Relaxed structures: Ni4GeSi

In Ni4GeSi, every Ni atom was replaced by Ru or Ir. Each began in the structure of Ni4GeSi, and the atoms and the lattice relaxed within its symmetry.

Ni4GeSi (P4/mmm), relaxed in rev-vdW-DF2 (VASP):
{"group": "P4/mmm", "cell": {"a": 3.651, "c": 5.794}, "sites": [["Ge", "1a", 0, 0, 0], ["Ni", "4i", 0, 0.5, 0.2617], ["Si", "1d", 0.5, 0.5, 0.5]]}

Ni4GeSi (P4/mmm), relaxed in r2SCAN+rVV10 (our DFT code):
{"group": "P4/mmm", "cell": {"a": 3.644, "c": 5.672}, "sites": [["Ge", "1a", 0, 0, 0], ["Ni", "4i", 0, 0.5, 0.2613], ["Si", "1d", 0.5, 0.5, 0.5]]}

Ni4GeSi (P4/mmm), relaxed in MS-PBEl (VASP):
{"group": "P4/mmm", "cell": {"a": 3.661, "c": 5.661}, "sites": [["Ge", "1a", 0, 0, 0], ["Ni", "4i", 0, 0.5, 0.2605], ["Si", "1d", 0.5, 0.5, 0.5]]}

Ni4GeSi (P4/mmm), relaxed in LDA (SIESTA):
{"group": "P4/mmm", "cell": {"a": 3.581, "c": 5.762}, "sites": [["Ge", "1a", 0, 0, 0], ["Ni", "4i", 0, 0.5, 0.2634], ["Si", "1d", 0.5, 0.5, 0.5]]}

Ru4GeSi (P4/mmm), relaxed in rev-vdW-DF2 (VASP):
{"group": "P4/mmm", "cell": {"a": 3.994, "c": 5.704}, "sites": [["Ge", "1a", 0, 0, 0], ["Ru", "4i", 0, 0.5, 0.2592], ["Si", "1d", 0.5, 0.5, 0.5]]}

Ru4GeSi (P4/mmm), relaxed in r2SCAN+rVV10 (our DFT code):
{"group": "P4/mmm", "cell": {"a": 3.974, "c": 5.675}, "sites": [["Ge", "1a", 0, 0, 0], ["Ru", "4i", 0, 0.5, 0.2592], ["Si", "1d", 0.5, 0.5, 0.5]]}

Ru4GeSi (P4/mmm), relaxed in MS-PBEl (VASP):
{"group": "P4/mmm", "cell": {"a": 3.981, "c": 5.68}, "sites": [["Ge", "1a", 0, 0, 0], ["Ru", "4i", 0, 0.5, 0.2591], ["Si", "1d", 0.5, 0.5, 0.5]]}

Ir4GeSi (P4/mmm), relaxed in PBEsol (our DFT code):
{"group": "P4/mmm", "cell": {"a": 3.996, "c": 5.677}, "sites": [["Ge", "1a", 0, 0, 0], ["Ir", "4i", 0, 0.5, 0.2575], ["Si", "1d", 0.5, 0.5, 0.5]]}

Ir4GeSi (P4/mmm), relaxed in rev-vdW-DF2 (VASP):
{"group": "P4/mmm", "cell": {"a": 4.025, "c": 5.719}, "sites": [["Ge", "1a", 0, 0, 0], ["Ir", "4i", 0, 0.5, 0.2574], ["Si", "1d", 0.5, 0.5, 0.5]]}

Ir4GeSi (P4/mmm), relaxed in r2SCAN+rVV10 (our DFT code):
{"group": "P4/mmm", "cell": {"a": 3.996, "c": 5.679}, "sites": [["Ge", "1a", 0, 0, 0], ["Ir", "4i", 0, 0.5, 0.2574], ["Si", "1d", 0.5, 0.5, 0.5]]}

Ir4GeSi (P4/mmm), relaxed in MS-PBEl (VASP):
{"group": "P4/mmm", "cell": {"a": 3.992, "c": 5.671}, "sites": [["Ge", "1a", 0, 0, 0], ["Ir", "4i", 0, 0.5, 0.257], ["Si", "1d", 0.5, 0.5, 0.5]]}

Ir4GeSi (P4/mmm), relaxed in HSE06 (our DFT code):
{"group": "P4/mmm", "cell": {"a": 3.997, "c": 5.671}, "sites": [["Ge", "1a", 0, 0, 0], ["Ir", "4i", 0, 0.5, 0.2576], ["Si", "1d", 0.5, 0.5, 0.5]]}

Ir4GeSi (P4/mmm), relaxed in LDA (SIESTA):
{"group": "P4/mmm", "cell": {"a": 3.98, "c": 5.664}, "sites": [["Ge", "1a", 0, 0, 0], ["Ir", "4i", 0, 0.5, 0.2584], ["Si", "1d", 0.5, 0.5, 0.5]]}

Ir4GeSi (P4/mmm), held on the lattice of Ni4GeSi, relaxed in r2SCAN (our DFT code):
{"group": "P4/mmm", "cell": {"a": 3.653, "c": 5.692}, "sites": [["Ge", "1a", 0, 0, 0], ["Ir", "4i", 0, 0.5, 0.2583], ["Si", "1d", 0.5, 0.5, 0.5]]}

Ir4GeSi (P4/mmm), held on the lattice of Ni4GeSi, relaxed in PBEsol (our DFT code):
{"group": "P4/mmm", "cell": {"a": 3.628, "c": 5.727}, "sites": [["Ge", "1a", 0, 0, 0], ["Ir", "4i", 0, 0.5, 0.2585], ["Si", "1d", 0.5, 0.5, 0.5]]}

Ir4GeSi (P4/mmm), held on the lattice of Ni4GeSi, relaxed in rev-vdW-DF2 (VASP):
{"group": "P4/mmm", "cell": {"a": 3.651, "c": 5.794}, "sites": [["Ge", "1a", 0, 0, 0], ["Ir", "4i", 0, 0.5, 0.2585], ["Si", "1d", 0.5, 0.5, 0.5]]}

Ir4GeSi (P4/mmm), held on the lattice of Ni4GeSi, relaxed in r2SCAN+rVV10 (our DFT code):
{"group": "P4/mmm", "cell": {"a": 3.643, "c": 5.673}, "sites": [["Ge", "1a", 0, 0, 0], ["Ir", "4i", 0, 0.5, 0.2581], ["Si", "1d", 0.5, 0.5, 0.5]]}

Ir4GeSi (P4/mmm), held on the lattice of Ni4GeSi, relaxed in MS-PBEl (VASP):
{"group": "P4/mmm", "cell": {"a": 3.661, "c": 5.661}, "sites": [["Ge", "1a", 0, 0, 0], ["Ir", "4i", 0, 0.5, 0.2571], ["Si", "1d", 0.5, 0.5, 0.5]]}

Ir4GeSi (P4/mmm), held on the lattice of Ni4GeSi, relaxed in HSE06 (our DFT code):
{"group": "P4/mmm", "cell": {"a": 3.635, "c": 5.713}, "sites": [["Ge", "1a", 0, 0, 0], ["Ir", "4i", 0, 0.5, 0.2584], ["Si", "1d", 0.5, 0.5, 0.5]]}
